Relaxed structures: SrCaCr2O8

One point defect at a time was put into SrCaCr2O8: O vacancy (site 2 of 2); Cr vacancy (site 2 of 2). The perfect cell has 36 atoms. Its lattice was held, and the atoms relaxed.

A neutral O vacancy (site 2 of 2) in SrCaCr2O8 (I-4m2), 36-atom cell, spin-polarized, relaxed in HSE06:
35
Lattice="7.4219 0 0 0 -7.4219 0 -3.711 -3.711 -9.5785" pbc="T T T"
O 3.711 -6.426 -9.258
O 0 -6.138 -8.674
O 0 -8.753 -8.603
Ca 0 -3.693 -8.016
Cr 3.711 -7.134 -7.748
O -2.412 -3.67 -7.411
O 2.412 -3.67 -7.411
O -2.398 -7.409 -6.752
O 2.398 -7.409 -6.752
Sr 0 -7.38 -6.368
Cr 3.711 -3.672 -6.414
O 0 -4.935 -5.883
O 0 -2.39 -5.807
O 3.711 -4.988 -5.473
O 3.711 -2.403 -5.412
Cr 0 -3.688 -4.851
Ca 3.711 -7.449 -4.77
O -1.3 -7.278 -4.08
O 1.3 -7.278 -4.08
O -1.279 -3.715 -3.843
O 1.279 -3.715 -3.843
Sr 3.711 -3.753 -3.211
Cr 0 -7.334 -3.126
O 3.711 -6.179 -2.588
O 3.711 -1.315 -2.58
O 0 -1.305 -2.273
O 0 -6.107 -2.03
Ca 0 -3.673 -1.771
Cr 3.711 -7.454 -1.588
O 2.406 -3.793 -1.004
O 5.016 -3.793 -1.004
O 2.43 -7.444 -0.585
O 4.992 -7.444 -0.585
Cr 3.711 -3.761 -0.028
Sr 0 -0.279 -0.01

A neutral O vacancy (site 2 of 2) in SrCaCr2O8 (I-4m2), 36-atom cell, spin-polarized, relaxed in PBEsol:
35
Lattice="7.3794 0 0 0 -7.3794 0 -3.6897 -3.6897 -9.5109" pbc="T T T"
Sr -3.69 -3.943 -9.51
O 3.69 -6.38 -9.18
O 0 -6.069 -8.585
O 0 -8.71 -8.518
Ca 0 -3.673 -7.951
Cr 3.69 -7.171 -7.72
O -2.376 -3.664 -7.368
O 2.376 -3.664 -7.368
O -2.379 -7.376 -6.724
O 2.379 -7.376 -6.724
Cr 3.69 -3.667 -6.361
Sr 0 -7.335 -6.32
O 0 -4.929 -5.862
O 0 -2.358 -5.804
O 3.69 -5 -5.402
O 3.69 -2.368 -5.36
Cr 0 -3.664 -4.823
Ca 3.69 -7.394 -4.703
O -1.317 -7.251 -4.084
O 1.317 -7.251 -4.084
O -1.289 -3.687 -3.798
O 1.289 -3.687 -3.798
Sr 3.69 -3.718 -3.187
Cr 0 -7.299 -3.113
O 3.69 -6.113 -2.587
O 3.69 -1.312 -2.58
O 0 -1.319 -2.237
O 0 -6.055 -2.011
Ca 0 -3.657 -1.776
Cr 3.69 -7.398 -1.569
O 2.366 -3.758 -1.007
O 5.014 -3.758 -1.007
O 2.396 -7.388 -0.555
O 4.983 -7.388 -0.555
Cr 3.69 -3.726 -0.023

A neutral O vacancy (site 2 of 2) in SrCaCr2O8 (I-4m2), 36-atom cell, spin-polarized, relaxed in r2SCAN:
35
Lattice="7.3928 0 0 0 -7.3928 0 -3.6964 -3.6964 -9.585" pbc="T T T"
Sr 3.696 -3.947 -9.582
O 3.696 -6.382 -9.258
O 0 -6.088 -8.667
O 0 -8.728 -8.599
Ca 0 -3.684 -8.014
Cr 3.696 -7.187 -7.792
O -2.384 -3.667 -7.41
O 2.384 -3.667 -7.41
O -2.385 -7.403 -6.776
O 2.385 -7.403 -6.776
Sr 0 -7.351 -6.373
Cr 3.696 -3.673 -6.407
O 0 -4.931 -5.892
O 0 -2.368 -5.829
O 3.696 -5.003 -5.453
O 3.696 -2.384 -5.402
Cr 0 -3.671 -4.854
Ca 3.696 -7.409 -4.772
O -1.314 -7.25 -4.101
O 1.314 -7.25 -4.101
O -1.287 -3.694 -3.834
O 1.287 -3.694 -3.834
Sr 3.696 -3.731 -3.21
Cr 0 -7.301 -3.135
O 3.696 -6.134 -2.599
O 3.696 -1.315 -2.592
O 0 -1.307 -2.266
O 0 -6.058 -2.036
Ca 0 -3.651 -1.772
Cr 3.696 -7.416 -1.587
O 2.376 -3.771 -1.007
O 5.016 -3.771 -1.007
O 2.406 -7.404 -0.573
O 4.987 -7.404 -0.573
Cr 3.696 -3.738 -0.025

A neutral Cr vacancy (site 2 of 2) in SrCaCr2O8 (I-4m2), 36-atom cell, spin-polarized, relaxed in HSE06:
{"group": "I-4m2", "cell": {"a": 7.422, "c": 19.157}, "sites": [["Ca", "2d", 0, 0.5, 0.75], ["Ca", "4f", 0, 0.5, 0.09], ["Cr", "2a", 0, 0, 0], ["Cr", "4e", 0, 0, 0.3332], ["Cr", "4f", 0, 0.5, 0.5828], ["O", "8i", 0, 0.1752, 0.0515], ["O", "8i", 0, 0.1758, 0.7177], ["O", "8i", 0, 0.1759, 0.384], ["O", "8i", 0, 0.3272, 0.8646], ["O", "8i", 0, 0.328, 0.5307], ["O", "8i", 0, 0.3606, 0.2125], ["Sr", "2b", 0, 0, 0.5], ["Sr", "4e", 0, 0, 0.1686]]}

A neutral Cr vacancy (site 2 of 2) in SrCaCr2O8 (I-4m2), 36-atom cell, spin-polarized, relaxed in PBEsol:
{"group": "I-4m2", "cell": {"a": 7.379, "c": 19.022}, "sites": [["Ca", "2d", 0, 0.5, 0.75], ["Ca", "4f", 0, 0.5, 0.089], ["Cr", "2a", 0, 0, 0], ["Cr", "4e", 0, 0, 0.3333], ["Cr", "4f", 0, 0.5, 0.5827], ["O", "8i", 0, 0.1782, 0.0524], ["O", "8i", 0, 0.1789, 0.385], ["O", "8i", 0, 0.1789, 0.7184], ["O", "8i", 0, 0.3248, 0.8636], ["O", "8i", 0, 0.3257, 0.5295], ["O", "8i", 0, 0.3595, 0.2111], ["Sr", "2b", 0, 0, 0.5], ["Sr", "4e", 0, 0, 0.1688]]}

A neutral Cr vacancy (site 2 of 2) in SrCaCr2O8 (I-4m2), 36-atom cell, spin-polarized, relaxed in r2SCAN:
{"group": "I-4m2", "cell": {"a": 7.393, "c": 19.17}, "sites": [["Ca", "2d", 0, 0.5, 0.75], ["Ca", "4f", 0, 0.5, 0.0888], ["Cr", "2a", 0, 0, 0], ["Cr", "4e", 0, 0, 0.3334], ["Cr", "4f", 0, 0.5, 0.5828], ["O", "8i", 0, 0.1776, 0.0519], ["O", "8i", 0, 0.1783, 0.3845], ["O", "8i", 0, 0.1784, 0.7178], ["O", "8i", 0, 0.3255, 0.8641], ["O", "8i", 0, 0.3264, 0.5301], ["O", "8i", 0, 0.359, 0.2111], ["Sr", "2b", 0, 0, 0.5], ["Sr", "4e", 0, 0, 0.1689]]}
